Ba4AsBr2Cl3 (Imm2)

This crystal was modelled from Ba4AsBr5 (Immm) by replacing 60% of the Br by Cl in an ordered pattern.

The geometry is from HSE06 (our DFT code, 420 eV cutoff) under symmetry constraints. Values from r2SCAN (our DFT code) and the machine-learned potential PET-OMat-S follow a separate relaxation.

Computing times, on virtual CPUs of a shared AMD EPYC server
Method | k-points | One run
HSE06 (our DFT code) | 3×3×3 | 65 s on 2 CPUs
r2SCAN (our DFT code) | 5×5×5 | 2 min on 1 CPU
LAK (VASP) | 5×5×5 | not given
mTASK (VASP) | 5×5×5 | not given
DD-r2SCANH (our DFT code) | 3×3×3 | 2.1 min on 2 CPUs
PET-OMat-S | n/a | under 1 s on 1 CPU
One run is the wall time to compute the 10-atom cell from scratch, at fixed geometry with those k-points, plus any analysis of its bands, orbitals and charges, which differs between methods. One run of DD-r2SCANH (our DFT code) leaves out the run for its permittivity. Semilocal runs correct the energies, forces and stresses of HSE06 (our DFT code) for a coarse k-mesh, and a single run's time leaves them out.

The formation energy's elemental references include the Br2 molecule. The HSE06 k-mesh is coarse, which can put its gap about 0.05 eV off.

{"space_group": "Imm2 (No. 44)", "abc_angstrom": [4.813, 18.346, 8.762], "angles": [90, 90, 90], "sites": [["As", "2b", 0, 0.5, 0.0011], ["Cl", "2b", 0.5, 0, 0.0013], ["Cl", "4d", 0, 0.1695, 0.7355], ["Br", "4d", 0, 0.1756, 0.2531], ["Ba", "2a", 0, 0, 0.7512], ["Ba", "2a", 0, 0, 0.2513], ["Ba", "4d", 0, 0.3191, 0.0089]]}

At 0 K, HSE06 finds no imaginary vibration at the zone centre. Its HSE06 energy of mixing from Ba4AsBr5 and Ba4AsCl5 in the Immm structure is +7 meV/atom.

Band gap (eV): HSE06 gives 2.33, r2SCAN gives 1.87
Formation energy (eV/atom): HSE06 gives −2.327, r2SCAN gives −2.459, PET-OMat-S gives −2.225
Volume per atom (Å³): HSE06 gives 38.68, r2SCAN gives 38.37, PET-OMat-S gives 39.65
Bulk modulus (GPa): PET-OMat-S gives 18
Harmonic-mean electron mass (m_e): r2SCAN gives 0.523
Shear modulus (GPa): PET-OMat-S gives 9

In HSE06 the gap is direct. The hybrid DD-r2SCANH in our DFT code disagrees on the band gap, giving 3.34 eV. mTASK in the program VASP disagrees on the band gap, giving 3.34 eV.